Relaxed structures: InAl2BP4

In InAl2BP4, a fraction x of the Al atoms was replaced by Ga. Every composition used one cell of 8 atoms with 2 of these sites, and the atoms and the lattice relaxed.

InAl2BP4 (Amm2), relaxed in HSE06 (VASP):
{"group": "Amm2", "cell": {"a": 3.767, "b": 7.637, "c": 10.731}, "sites": [["Al", "4e", 0.5, 0.2474, 0.7514], ["B", "2a", 0, 0, 0.9973], ["In", "2a", 0, 0, 0.4927], ["P", "2b", 0.5, 0, 0.1084], ["P", "2b", 0.5, 0, 0.6344], ["P", "4d", 0, 0.2133, 0.8823]]}

InAl2BP4 (Amm2), relaxed in PBEsol (VASP):
{"group": "Amm2", "cell": {"a": 3.757, "b": 7.631, "c": 10.712}, "sites": [["Al", "4e", 0.5, 0.248, 0.7514], ["B", "2a", 0, 0, 0.9984], ["In", "2a", 0, 0, 0.4909], ["P", "2b", 0.5, 0, 0.1085], ["P", "2b", 0.5, 0, 0.6337], ["P", "4d", 0, 0.2114, 0.8828]]}

InAl2BP4 (Amm2), relaxed in LDA (GPAW):
{"group": "Amm2", "cell": {"a": 3.729, "b": 7.572, "c": 10.638}, "sites": [["Al", "4e", 0.5, 0.2482, 0.7514], ["B", "2a", 0, 0, 0.9986], ["In", "2a", 0, 0, 0.4909], ["P", "2b", 0.5, 0, 0.1083], ["P", "2b", 0.5, 0, 0.6334], ["P", "4d", 0, 0.2117, 0.883]]}

InAlGaBP4 (Pm), relaxed in HSE06 (VASP):
{"group": "Pm", "cell": {"a": 6.562, "b": 3.768, "c": 6.601, "beta": 109.15}, "sites": [["Al", "1b", 0.0002, 0.5, 0.4964], ["B", "1a", 0.9966, 0, 0.0032], ["Ga", "1b", 0.5041, 0.5, 0.0024], ["In", "1a", 0.4934, 0, 0.5069], ["P", "1a", 0.0955, 0, 0.3308], ["P", "1a", 0.6674, 0, 0.9024], ["P", "1b", 0.1076, 0.5, 0.8913], ["P", "1b", 0.6351, 0.5, 0.3665]]}

InAlGaBP4 (Pm), relaxed in PBEsol (VASP):
{"group": "Pm", "cell": {"a": 6.537, "b": 3.757, "c": 6.592, "beta": 109.05}, "sites": [["Al", "1b", 0.0014, 0.5, 0.4972], ["B", "1a", 0.9977, 0, 0.0021], ["Ga", "1b", 0.5042, 0.5, 0.0026], ["In", "1a", 0.4918, 0, 0.5084], ["P", "1a", 0.0938, 0, 0.3281], ["P", "1a", 0.6687, 0, 0.9034], ["P", "1b", 0.1082, 0.5, 0.8916], ["P", "1b", 0.6342, 0.5, 0.3666]]}

InAlGaBP4 (Pm), relaxed in r2SCAN (VASP):
{"group": "Pm", "cell": {"a": 6.565, "b": 3.78, "c": 6.605, "beta": 109.09}, "sites": [["Al", "1b", 0.0001, 0.5, 0.4963], ["B", "1a", 0.9963, 0, 0.004], ["Ga", "1b", 0.5044, 0.5, 0.0023], ["In", "1a", 0.4933, 0, 0.5068], ["P", "1a", 0.0952, 0, 0.3316], ["P", "1a", 0.6671, 0, 0.9025], ["P", "1b", 0.1088, 0.5, 0.8904], ["P", "1b", 0.6348, 0.5, 0.366]]}

InAlGaBP4 (Pm), relaxed in LDA (GPAW):
{"group": "Pm", "cell": {"a": 6.502, "b": 3.735, "c": 6.552, "beta": 109.12}, "sites": [["Al", "1b", 0.0018, 0.5, 0.4972], ["B", "1a", 0.9978, 0, 0.0017], ["Ga", "1b", 0.5035, 0.5, 0.0023], ["In", "1a", 0.4913, 0, 0.5083], ["P", "1a", 0.0941, 0, 0.328], ["P", "1a", 0.6696, 0, 0.9023], ["P", "1b", 0.1071, 0.5, 0.8913], ["P", "1b", 0.6347, 0.5, 0.369]]}

InGa2BP4 (Amm2), relaxed in HSE06 (VASP):
{"group": "Amm2", "cell": {"a": 3.771, "b": 7.629, "c": 10.72}, "sites": [["B", "2a", 0, 0, 0.9962], ["Ga", "4e", 0.5, 0.2473, 0.7513], ["In", "2a", 0, 0, 0.4937], ["P", "2b", 0.5, 0, 0.1082], ["P", "2b", 0.5, 0, 0.634], ["P", "4d", 0, 0.2149, 0.8826]]}

InGa2BP4 (Amm2), relaxed in PBEsol (VASP):
{"group": "Amm2", "cell": {"a": 3.758, "b": 7.611, "c": 10.668}, "sites": [["B", "2a", 0, 0, 0.9973], ["Ga", "4e", 0.5, 0.2476, 0.7513], ["In", "2a", 0, 0, 0.4922], ["P", "2b", 0.5, 0, 0.1085], ["P", "2b", 0.5, 0, 0.6338], ["P", "4d", 0, 0.2134, 0.8828]]}

InGa2BP4 (Amm2), relaxed in r2SCAN (VASP):
{"group": "Amm2", "cell": {"a": 3.781, "b": 7.633, "c": 10.713}, "sites": [["B", "2a", 0, 0, 0.9957], ["Ga", "4e", 0.5, 0.2472, 0.7514], ["In", "2a", 0, 0, 0.4936], ["P", "2b", 0.5, 0, 0.1091], ["P", "2b", 0.5, 0, 0.6341], ["P", "4d", 0, 0.215, 0.8823]]}

InGa2BP4 (Amm2), relaxed in LDA (GPAW):
{"group": "Amm2", "cell": {"a": 3.742, "b": 7.572, "c": 10.626}, "sites": [["B", "2a", 0, 0, 0.9976], ["Ga", "4e", 0.5, 0.2482, 0.7514], ["In", "2a", 0, 0, 0.4919], ["P", "2b", 0.5, 0, 0.1078], ["P", "2b", 0.5, 0, 0.6322], ["P", "4d", 0, 0.2134, 0.8839]]}
